Relaxed structures: Cd3ZnTe4

In Cd3ZnTe4, every Cd atom was replaced by Mg, Hg or Pb. Each began in the structure of Cd3ZnTe4, and the atoms and the lattice relaxed within its symmetry.

Cd3ZnTe4 (Cmmm), unstable to distortion according to a learned potential, relaxed in r2SCAN (VASP):
{"group": "Cmmm", "cell": {"a": 8.626, "b": 11.999, "c": 4.272}, "sites": [["Cd", "2d", 0, 0, 0.5], ["Cd", "4e", 0.25, 0.25, 0], ["Te", "4g", 0.2355, 0, 0], ["Te", "4j", 0, 0.2803, 0.5], ["Zn", "2c", 0, 0.5, 0.5]]}

Cd3ZnTe4 (Cmmm), unstable to distortion according to a learned potential, relaxed in PBEsol (VASP):
{"group": "Cmmm", "cell": {"a": 8.451, "b": 11.879, "c": 4.21}, "sites": [["Cd", "2d", 0, 0, 0.5], ["Cd", "4e", 0.25, 0.25, 0], ["Te", "4g", 0.2406, 0, 0], ["Te", "4j", 0, 0.2771, 0.5], ["Zn", "2c", 0, 0.5, 0.5]]}

Mg3ZnTe4 (Cmmm), unstable to distortion according to a learned potential, relaxed in r2SCAN (VASP):
{"group": "Cmmm", "cell": {"a": 8.462, "b": 11.672, "c": 4.205}, "sites": [["Mg", "2d", 0, 0, 0.5], ["Mg", "4e", 0.25, 0.25, 0], ["Te", "4g", 0.2377, 0, 0], ["Te", "4j", 0, 0.27, 0.5], ["Zn", "2c", 0, 0.5, 0.5]]}

Mg3ZnTe4 (Cmmm), unstable to distortion according to a learned potential, relaxed in PBEsol (VASP):
{"group": "Cmmm", "cell": {"a": 8.36, "b": 11.625, "c": 4.165}, "sites": [["Mg", "2d", 0, 0, 0.5], ["Mg", "4e", 0.25, 0.25, 0], ["Te", "4g", 0.2423, 0, 0], ["Te", "4j", 0, 0.2689, 0.5], ["Zn", "2c", 0, 0.5, 0.5]]}

Hg3ZnTe4 (Cmmm), unstable to distortion according to a learned potential, relaxed in PBEsol (VASP):
{"group": "Cmmm", "cell": {"a": 8.445, "b": 11.821, "c": 4.179}, "sites": [["Hg", "2d", 0, 0, 0.5], ["Hg", "4e", 0.25, 0.25, 0], ["Te", "4g", 0.2343, 0.5, 0], ["Te", "4j", 0, 0.2602, 0.5], ["Zn", "2c", 0, 0.5, 0.5]]}

Pb3ZnTe4 (Cmmm), unstable to distortion according to a learned potential, relaxed in PBEsol (VASP):
{"group": "Cmmm", "cell": {"a": 8.89, "b": 12.498, "c": 4.418}, "sites": [["Pb", "2d", 0, 0, 0.5], ["Pb", "4e", 0.25, 0.25, 0], ["Te", "4g", 0.2247, 0.5, 0], ["Te", "4j", 0, 0.2653, 0.5], ["Zn", "2c", 0, 0.5, 0.5]]}

Pb3ZnTe4 (Cmmm), held on the lattice of Cd3ZnTe4, relaxed in r2SCAN (VASP):
{"group": "Cmmm", "cell": {"a": 8.627, "b": 11.999, "c": 4.273}, "sites": [["Pb", "2d", 0, 0, 0.5], ["Pb", "4e", 0.25, 0.25, 0], ["Te", "4g", 0.2256, 0.5, 0], ["Te", "4j", 0, 0.2656, 0.5], ["Zn", "2c", 0, 0.5, 0.5]]}

Pb3ZnTe4 (Cmmm), held on the lattice of Cd3ZnTe4, relaxed in PBEsol (VASP):
{"group": "Cmmm", "cell": {"a": 8.451, "b": 11.879, "c": 4.21}, "sites": [["Pb", "2d", 0, 0, 0.5], ["Pb", "4e", 0.25, 0.25, 0], ["Te", "4g", 0.2237, 0.5, 0], ["Te", "4j", 0, 0.2654, 0.5], ["Zn", "2c", 0, 0.5, 0.5]]}
